Relaxed structures: ScAlN2

In ScAlN2, one Sc atom in 9 was replaced by Mg, Ca or Zr. All runs used one cell of 36 atoms, in which the atoms and the lattice relaxed.

Mg substituting for Sc in ScAlN2 (P3m1), 1 in 9, spin-polarized, relaxed in PBE (VASP):
{"group": "R3m", "cell": {"a": 9.95, "c": 15.772}, "sites": [["Al", "9b", 0.22, 0.11, 0.9458], ["Al", "9b", 0.2208, 0.1104, 0.2779], ["Al", "9b", 0.2218, 0.4436, 0.2786], ["Mg", "3a", 0, 0, 0.1104], ["N", "3a", 0, 0, 0.2473], ["N", "3a", 0, 0, 0.5798], ["N", "3a", 0, 0, 0.9099], ["N", "9b", 0.2211, 0.1106, 0.065], ["N", "9b", 0.2216, 0.4432, 0.3983], ["N", "9b", 0.2217, 0.1108, 0.398], ["N", "18c", 0.0002, 0.3335, 0.9125], ["Sc", "3a", 0, 0, 0.4422], ["Sc", "3a", 0, 0, 0.7738], ["Sc", "18c", 0.0023, 0.3354, 0.7752]]}

Ca substituting for Sc in ScAlN2 (P3m1), 1 in 9, spin-polarized, relaxed in PBE (VASP):
{"group": "R3m", "cell": {"a": 10.021, "c": 15.893}, "sites": [["Al", "9b", 0.2191, 0.4382, 0.281], ["Al", "9b", 0.2217, 0.4434, 0.945], ["Al", "9b", 0.2218, 0.4436, 0.611], ["Ca", "3a", 0, 0, 0.4471], ["N", "3a", 0, 0, 0.2448], ["N", "3a", 0, 0, 0.595], ["N", "3a", 0, 0, 0.9111], ["N", "9b", 0.2153, 0.4305, 0.0621], ["N", "9b", 0.2216, 0.4431, 0.3995], ["N", "9b", 0.2217, 0.1109, 0.0636], ["N", "18c", 0.0014, 0.3345, 0.2446], ["Sc", "3a", 0, 0, 0.107], ["Sc", "3a", 0, 0, 0.7735], ["Sc", "18c", 0.0001, 0.3312, 0.1079]]}

Zr substituting for Sc in ScAlN2 (P3m1), 1 in 9, spin-polarized, relaxed in PBE (VASP):
{"group": "R3m", "cell": {"a": 10.026, "c": 15.716}, "sites": [["Al", "9b", 0.2212, 0.4424, 0.9456], ["Al", "9b", 0.2216, 0.4433, 0.6099], ["Al", "9b", 0.2222, 0.4444, 0.2791], ["N", "3a", 0, 0, 0.2449], ["N", "3a", 0, 0, 0.5809], ["N", "3a", 0, 0, 0.9137], ["N", "9b", 0.2209, 0.1104, 0.3988], ["N", "9b", 0.2218, 0.1109, 0.0644], ["N", "9b", 0.2218, 0.4437, 0.3996], ["N", "18c", 0.0001, 0.3333, 0.5797], ["Sc", "3a", 0, 0, 0.4423], ["Sc", "3a", 0, 0, 0.7739], ["Sc", "18c", 0.0012, 0.3345, 0.1077], ["Zr", "3a", 0, 0, 0.1071]]}
